Relaxed structures: Sr2ZnWO6

Films of Sr2ZnWO6 with (100) faces were cut to different thicknesses. Each has the bulk's composition, and bare surfaces. The in-plane lattice was held at the bulk's, and all atoms relaxed.

Sr2ZnWO6 (I4/m), relaxed in HSE06:
{"group": "I4/m", "cell": {"a": 5.58, "c": 8.025}, "sites": [["O", "4e", 0, 0, 0.2618], ["O", "8h", 0.1955, 0.7194, 0.5], ["Sr", "4d", 0, 0.5, 0.25], ["W", "2b", 0, 0, 0.5], ["Zn", "2a", 0, 0, 0]]}

Sr2ZnWO6 (I4/m), relaxed in PBEsol:
{"group": "I4/m", "cell": {"a": 5.548, "c": 8.017}, "sites": [["O", "4e", 0, 0, 0.2603], ["O", "8h", 0.1932, 0.7136, 0.5], ["Sr", "4d", 0, 0.5, 0.25], ["W", "2b", 0, 0, 0.5], ["Zn", "2a", 0, 0, 0]]}

Sr2ZnWO6 (I4/m), relaxed in r2SCAN+D3(BJ)-ATM:
{"group": "I4/m", "cell": {"a": 5.56, "c": 8.017}, "sites": [["O", "4e", 0, 0, 0.2606], ["O", "8h", 0.1976, 0.7181, 0.5], ["Sr", "4d", 0, 0.5, 0.25], ["W", "2b", 0, 0, 0.5], ["Zn", "2a", 0, 0, 0]]}

The (100) surface of Sr2ZnWO6 (I4/m), 5.5 Å film, relaxed in HSE06:
20
Lattice="5.58 0 0 0 8.0241 0 0 0 18.1445" pbc="T T F"
O 1.732 0 6.511
O 4.524 4.012 6.96
Sr 0.167 2.086 7.391
Sr 0.167 5.938 7.391
O 4.587 0 7.795
W 2.732 0 7.966
Zn 3.091 4.012 8.117
O 2.835 1.852 8.217
O 2.835 6.172 8.217
O 1.213 4.012 8.693
O 1.577 0 9.451
O 5.535 2.16 9.927
O 5.535 5.864 9.927
Zn 5.279 0 10.027
W 0.058 4.012 10.179
O 3.783 4.012 10.35
Sr 2.623 1.926 10.754
Sr 2.623 6.098 10.754
O 3.846 0 11.184
O 1.058 4.012 11.634

The (100) surface of Sr2ZnWO6 (I4/m), 5.5 Å film, relaxed in PBEsol:
20
Lattice="5.5481 0 0 0 8.0168 0 0 0 18.1445" pbc="T T F"
O 1.736 0 6.501
O 4.536 4.008 7.009
Sr 0.211 2.08 7.422
Sr 0.211 5.937 7.422
O 4.593 0 7.753
W 2.738 0 7.966
O 2.837 1.862 8.236
Zn 3.106 4.008 8.152
O 2.837 6.155 8.236
O 1.244 4.008 8.714
O 1.53 0 9.431
O 5.485 2.146 9.908
O 5.485 5.87 9.908
Zn 5.216 0 9.992
W 0.036 4.008 10.179
O 3.729 4.008 10.392
Sr 2.563 1.928 10.722
Sr 2.563 6.088 10.722
O 3.786 0 11.135
O 1.038 4.008 11.644

The (100) surface of Sr2ZnWO6 (I4/m), 5.5 Å film, relaxed in r2SCAN:
20
Lattice="5.5748 0 0 0 8.0316 0 0 0 18.1445" pbc="T T F"
O 1.745 0 6.5
O 4.528 4.016 6.982
Sr 0.197 2.086 7.394
Sr 0.197 5.946 7.394
O 4.604 0 7.791
W 2.745 0 7.965
Zn 3.103 4.016 8.14
O 2.844 1.862 8.224
O 2.844 6.17 8.224
O 1.233 4.016 8.709
O 1.555 0 9.435
O 5.518 2.154 9.921
O 5.518 5.878 9.921
Zn 5.259 0 10.005
W 0.043 4.016 10.179
O 3.758 4.016 10.354
Sr 2.59 1.93 10.751
Sr 2.59 6.101 10.751
O 3.834 0 11.163
O 1.042 4.016 11.644

The (100) surface of Sr2ZnWO6 (I4/m), 5.5 Å film, relaxed in r2SCAN+D3(BJ)-ATM:
20
Lattice="5.5599 0 0 0 8.0177 0 0 0 18.1445" pbc="T T F"
O 1.739 0 6.504
O 4.511 4.009 6.967
Sr 0.196 2.084 7.389
Sr 0.196 5.934 7.389
O 4.598 0 7.803
W 2.738 0 7.969
Zn 3.098 4.009 8.142
O 2.839 1.862 8.225
O 2.839 6.156 8.225
O 1.223 4.009 8.702
O 1.557 0 9.442
O 5.501 2.147 9.92
O 5.501 5.871 9.92
Zn 5.242 0 10.003
W 0.042 4.009 10.175
O 3.741 4.009 10.341
Sr 2.584 1.925 10.756
Sr 2.584 6.093 10.756
O 3.828 0 11.177
O 1.041 4.009 11.641

The (100) surface of Sr2ZnWO6 (I4/m), 8.3 Å film, relaxed in HSE06:
30
Lattice="5.58 0 0 0 8.0241 0 0 0 20.9188" pbc="T T F"
O 1.412 0 6.448
O 4.403 4.012 6.566
Sr 5.503 2.155 7.369
Sr 5.503 5.869 7.369
Zn 2.916 4.012 7.718
W 2.546 0 7.805
O 4.393 0 7.814
O 2.609 1.889 7.888
O 2.609 6.135 7.888
O 1.016 4.012 8.828
O 1.721 0 9.477
O 3.978 4.012 9.471
Zn 0 0 10.459
O 0 2.059 10.459
Sr 2.79 2.122 10.459
W 0 4.012 10.459
Sr 2.79 5.902 10.459
O 0 5.965 10.459
O 3.859 0 11.442
O 1.602 4.012 11.447
O 4.564 4.012 12.091
O 2.971 1.889 13.031
O 2.971 6.135 13.031
O 1.187 0 13.105
W 3.034 0 13.114
Zn 2.664 4.012 13.201
Sr 0.077 2.155 13.549
Sr 0.077 5.869 13.549
O 1.177 4.012 14.353
O 4.168 0 14.47

The (100) surface of Sr2ZnWO6 (I4/m), 8.3 Å film, relaxed in PBEsol:
30
Lattice="5.5481 0 0 0 8.0168 0 0 0 20.9188" pbc="T T F"
O 1.379 0 6.471
O 4.369 4.008 6.593
Sr 5.463 2.153 7.416
Sr 5.463 5.864 7.416
Zn 2.877 4.008 7.725
W 2.528 0 7.832
O 4.388 0 7.86
O 2.595 1.899 7.908
O 2.595 6.118 7.908
O 1.016 4.008 8.811
O 1.71 0 9.513
O 3.938 4.008 9.472
Zn 0 0 10.459
O 0 2.05 10.459
Sr 2.774 2.118 10.459
W 0 4.008 10.459
Sr 2.774 5.899 10.459
O 0 5.967 10.459
O 3.838 0 11.405
O 1.61 4.008 11.447
O 4.533 4.008 12.108
O 2.953 1.899 13.011
O 2.953 6.118 13.011
O 1.16 0 13.059
W 3.02 0 13.087
Zn 2.671 4.008 13.194
Sr 0.085 2.153 13.503
Sr 0.085 5.864 13.503
O 1.179 4.008 14.326
O 4.169 0 14.448

The (100) surface of Sr2ZnWO6 (I4/m), 8.3 Å film, relaxed in r2SCAN:
30
Lattice="5.5748 0 0 0 8.0316 0 0 0 20.9188" pbc="T T F"
O 1.395 0 6.479
O 4.398 4.016 6.572
Sr 5.499 2.153 7.403
Sr 5.499 5.879 7.403
Zn 2.905 4.016 7.707
W 2.549 0 7.835
O 4.41 0 7.941
O 2.623 1.898 7.886
O 2.623 6.133 7.886
O 1.044 4.016 8.83
O 3.98 4.016 9.449
O 1.714 0 9.497
Zn 0 0 10.459
O 0 2.057 10.459
Sr 2.787 2.131 10.459
W 0 4.016 10.459
Sr 2.787 5.901 10.459
O 0 5.975 10.459
O 3.861 0 11.422
O 1.594 4.016 11.47
O 4.531 4.016 12.089
O 1.165 0 12.978
O 2.951 1.898 13.033
O 2.951 6.133 13.033
W 3.026 0 13.084
Zn 2.67 4.016 13.212
Sr 0.076 2.153 13.516
Sr 0.076 5.879 13.516
O 1.177 4.016 14.347
O 4.179 0 14.44

The (100) surface of Sr2ZnWO6 (I4/m), 8.3 Å film, relaxed in r2SCAN+D3(BJ)-ATM:
30
Lattice="5.5599 0 0 0 8.0177 0 0 0 20.9188" pbc="T T F"
O 1.395 0 6.494
O 4.401 4.009 6.572
Sr 5.491 2.148 7.417
Sr 5.491 5.87 7.417
Zn 2.905 4.009 7.702
W 2.552 0 7.849
O 2.632 1.897 7.884
O 2.632 6.121 7.884
O 4.415 0 7.998
O 1.051 4.009 8.835
O 3.971 4.009 9.444
O 1.714 0 9.501
Zn 0 0 10.459
O 0 2.053 10.459
Sr 2.78 2.131 10.459
W 0 4.009 10.459
Sr 2.78 5.887 10.459
O 0 5.965 10.459
O 3.846 0 11.418
O 1.589 4.009 11.475
O 4.509 4.009 12.083
O 1.145 0 12.92
O 2.928 1.897 13.035
O 2.928 6.121 13.035
W 3.008 0 13.07
Zn 2.655 4.009 13.217
Sr 0.069 2.148 13.502
Sr 0.069 5.87 13.502
O 1.159 4.009 14.347
O 4.165 0 14.425

The (100) surface of Sr2ZnWO6 (I4/m), 11.1 Å film, relaxed in HSE06:
40
Lattice="5.58 0 0 0 8.0241 0 0 0 23.6931" pbc="T T F"
O 1.358 0 6.325
O 4.364 4.012 6.579
Sr 5.461 2.121 7.293
Sr 5.461 5.903 7.293
O 4.3 0 7.446
W 2.49 0 7.674
Zn 2.889 4.012 7.741
O 2.552 1.89 7.874
O 2.552 6.134 7.874
O 0.908 4.012 8.798
O 1.621 0 9.335
O 3.837 4.012 9.548
O 5.5 2.092 10.429
W 5.5 4.012 10.378
O 5.5 5.932 10.429
Sr 2.702 1.99 10.494
Sr 2.702 6.034 10.494
Zn 0.031 0 10.632
O 1.505 4.012 11.491
O 3.853 0 11.565
O 4.517 4.012 12.128
O 1.285 0 12.202
Zn 2.759 4.012 13.062
Sr 0.088 2.022 13.199
Sr 0.088 6.002 13.199
W 2.87 0 13.315
O 2.87 1.92 13.264
O 2.87 6.104 13.264
O 4.533 0 14.145
O 1.169 4.012 14.358
O 1.882 0 14.895
O 0.238 2.122 15.819
O 0.238 5.902 15.819
Zn 5.481 0 15.952
W 0.3 4.012 16.019
O 4.07 4.012 16.247
Sr 2.909 1.891 16.4
Sr 2.909 6.133 16.4
O 4.006 0 17.115
O 1.432 4.012 17.369

The (100) surface of Sr2ZnWO6 (I4/m), 11.1 Å film, relaxed in PBEsol:
40
Lattice="5.5481 0 0 0 8.0168 0 0 0 23.6931" pbc="T T F"
O 1.313 0 6.347
O 4.299 4.008 6.63
O 4.272 0 7.407
Sr 5.396 2.122 7.365
Sr 5.396 5.895 7.365
W 2.462 0 7.692
Zn 2.82 4.008 7.773
O 2.542 1.893 7.925
O 2.542 6.124 7.925
O 0.909 4.008 8.784
O 1.589 0 9.372
O 3.791 4.008 9.564
O 5.458 2.077 10.422
W 5.463 4.008 10.392
O 5.458 5.939 10.422
Sr 2.673 1.985 10.494
Sr 2.673 6.032 10.494
Zn 0.018 0 10.631
O 3.816 0 11.545
O 1.518 4.008 11.488
O 4.507 4.008 12.148
O 1.256 0 12.205
Zn 2.756 4.008 13.062
Sr 0.101 2.023 13.199
Sr 0.101 5.993 13.199
W 2.859 0 13.301
O 2.864 1.931 13.271
O 2.864 6.086 13.271
O 4.531 0 14.129
O 1.185 4.008 14.321
O 1.865 0 14.909
O 0.232 2.115 15.768
O 0.232 5.901 15.768
Zn 5.502 0 15.921
W 0.312 4.008 16.001
Sr 2.926 1.887 16.328
O 4.05 4.008 16.286
Sr 2.926 6.13 16.328
O 4.023 0 17.063
O 1.461 4.008 17.346

The (100) surface of Sr2ZnWO6 (I4/m), 11.1 Å film, relaxed in r2SCAN:
40
Lattice="5.5748 0 0 0 8.0316 0 0 0 23.6931" pbc="T T F"
O 1.354 0 6.331
O 4.336 4.016 6.598
Sr 5.452 2.125 7.329
Sr 5.452 5.907 7.329
O 4.309 0 7.463
W 2.491 0 7.684
Zn 2.86 4.016 7.749
O 2.561 1.897 7.896
O 2.561 6.134 7.896
O 0.933 4.016 8.795
O 1.605 0 9.348
O 3.835 4.016 9.537
O 5.492 2.084 10.417
W 5.496 4.016 10.38
O 5.492 5.947 10.417
Sr 2.699 1.995 10.496
Sr 2.699 6.037 10.496
Zn 0.026 0 10.617
O 1.507 4.016 11.505
O 3.859 0 11.566
O 4.503 4.016 12.127
O 1.28 0 12.189
Zn 2.762 4.016 13.076
Sr 0.088 2.021 13.197
Sr 0.088 6.01 13.197
W 2.866 0 13.313
O 2.871 1.932 13.276
O 2.871 6.1 13.276
O 4.527 0 14.156
O 1.183 4.016 14.345
O 1.855 0 14.898
O 0.226 2.119 15.797
O 0.226 5.913 15.797
Zn 5.502 0 15.944
W 0.297 4.016 16.009
O 4.053 4.016 16.23
Sr 2.91 1.891 16.364
Sr 2.91 6.141 16.364
O 4.026 0 17.095
O 1.434 4.016 17.362

The (100) surface of Sr2ZnWO6 (I4/m), 11.1 Å film, relaxed in r2SCAN+D3(BJ)-ATM:
40
Lattice="5.5599 0 0 0 8.0177 0 0 0 23.6931" pbc="T T F"
O 1.366 0 6.338
O 4.337 4.009 6.604
Sr 5.452 2.123 7.344
Sr 5.452 5.895 7.344
O 4.317 0 7.507
W 2.496 0 7.698
Zn 2.861 4.009 7.753
O 2.563 1.897 7.904
O 2.563 6.121 7.904
O 0.939 4.009 8.803
O 1.604 0 9.354
O 3.825 4.009 9.542
O 5.478 2.078 10.417
W 5.484 4.009 10.385
O 5.478 5.94 10.417
Sr 2.694 1.993 10.502
Sr 2.694 6.025 10.502
Zn 0.022 0 10.61
O 1.506 4.009 11.51
O 3.849 0 11.566
O 4.491 4.009 12.127
O 1.274 0 12.183
Zn 2.758 4.009 13.083
Sr 0.085 2.016 13.191
Sr 0.085 6.002 13.191
W 2.856 0 13.308
O 2.862 1.931 13.276
O 2.862 6.087 13.276
O 4.515 0 14.152
O 1.176 4.009 14.339
O 1.841 0 14.89
O 0.217 2.112 15.789
O 0.217 5.906 15.789
Zn 5.479 0 15.94
W 0.284 4.009 15.995
O 4.022 4.009 16.186
Sr 2.888 1.886 16.349
Sr 2.888 6.131 16.349
O 4.003 0 17.089
O 1.414 4.009 17.355
